Relaxed structures: Cu3NbSe4

In Cu3NbSe4, every Se atom was replaced by S or Te. Each began in the structure of Cu3NbSe4, and the atoms and the lattice relaxed within its symmetry.

Cu3NbSe4 (I-42m), relaxed in PBEsol (VASP):
{"group": "I-42m", "cell": {"a": 5.554, "c": 11.011}, "sites": [["Cu", "2a", 0, 0, 0], ["Cu", "4d", 0, 0.5, 0.25], ["Nb", "2b", 0, 0, 0.5], ["Se", "8i", 0.2469, 0.2469, 0.8723]]}

Cu3NbSe4 (I-42m), relaxed in HSE06 (VASP):
{"group": "I-42m", "cell": {"a": 5.646, "c": 11.161}, "sites": [["Cu", "2a", 0, 0, 0], ["Cu", "4d", 0, 0.5, 0.25], ["Nb", "2b", 0, 0, 0.5], ["Se", "8i", 0.2472, 0.2472, 0.3749]]}

Cu3NbS4 (I-42m), relaxed in r2SCAN (VASP):
{"group": "I-42m", "cell": {"a": 5.319, "c": 10.557}, "sites": [["Cu", "2a", 0, 0, 0], ["Cu", "4d", 0, 0.5, 0.25], ["Nb", "2b", 0, 0, 0.5], ["S", "8i", 0.2488, 0.2488, 0.8733]]}

Cu3NbS4 (I-42m), relaxed in HSE06 (VASP):
{"group": "I-42m", "cell": {"a": 5.364, "c": 10.619}, "sites": [["Cu", "2a", 0, 0, 0], ["Cu", "4d", 0, 0.5, 0.25], ["Nb", "2b", 0, 0, 0.5], ["S", "8i", 0.2466, 0.2466, 0.3752]]}

Cu3NbTe4 (I-42m), relaxed in PBEsol (VASP):
{"group": "I-42m", "cell": {"a": 5.959, "c": 11.803}, "sites": [["Cu", "2a", 0, 0, 0], ["Cu", "4d", 0, 0.5, 0.25], ["Nb", "2b", 0, 0, 0.5], ["Te", "8i", 0.2444, 0.2444, 0.8712]]}

Cu3NbTe4 (I-42m), relaxed in HSE06 (VASP):
{"group": "I-42m", "cell": {"a": 6.052, "c": 11.961}, "sites": [["Cu", "2a", 0, 0, 0], ["Cu", "4d", 0, 0.5, 0.25], ["Nb", "2b", 0, 0, 0.5], ["Te", "8i", 0.2495, 0.2495, 0.8733]]}

Cu3NbS4 (I-42m), held on the lattice of Cu3NbSe4, relaxed in r2SCAN (VASP):
{"group": "I-42m", "cell": {"a": 5.604, "c": 11.104}, "sites": [["Cu", "2a", 0, 0, 0], ["Cu", "4d", 0, 0.5, 0.25], ["Nb", "2b", 0, 0, 0.5], ["S", "8i", 0.2425, 0.2425, 0.3768]]}

Cu3NbS4 (I-42m), held on the lattice of Cu3NbSe4, relaxed in PBEsol (VASP):
{"group": "I-42m", "cell": {"a": 5.554, "c": 11.01}, "sites": [["Cu", "2a", 0, 0, 0], ["Cu", "4d", 0, 0.5, 0.25], ["Nb", "2b", 0, 0, 0.5], ["S", "8i", 0.2446, 0.2446, 0.376]]}

Cu3NbS4 (I-42m), held on the lattice of Cu3NbSe4, relaxed in HSE06 (VASP):
{"group": "I-42m", "cell": {"a": 5.647, "c": 11.162}, "sites": [["Cu", "2a", 0, 0, 0], ["Cu", "4d", 0, 0.5, 0.25], ["Nb", "2b", 0, 0, 0.5], ["S", "8i", 0.2372, 0.2372, 0.3791]]}
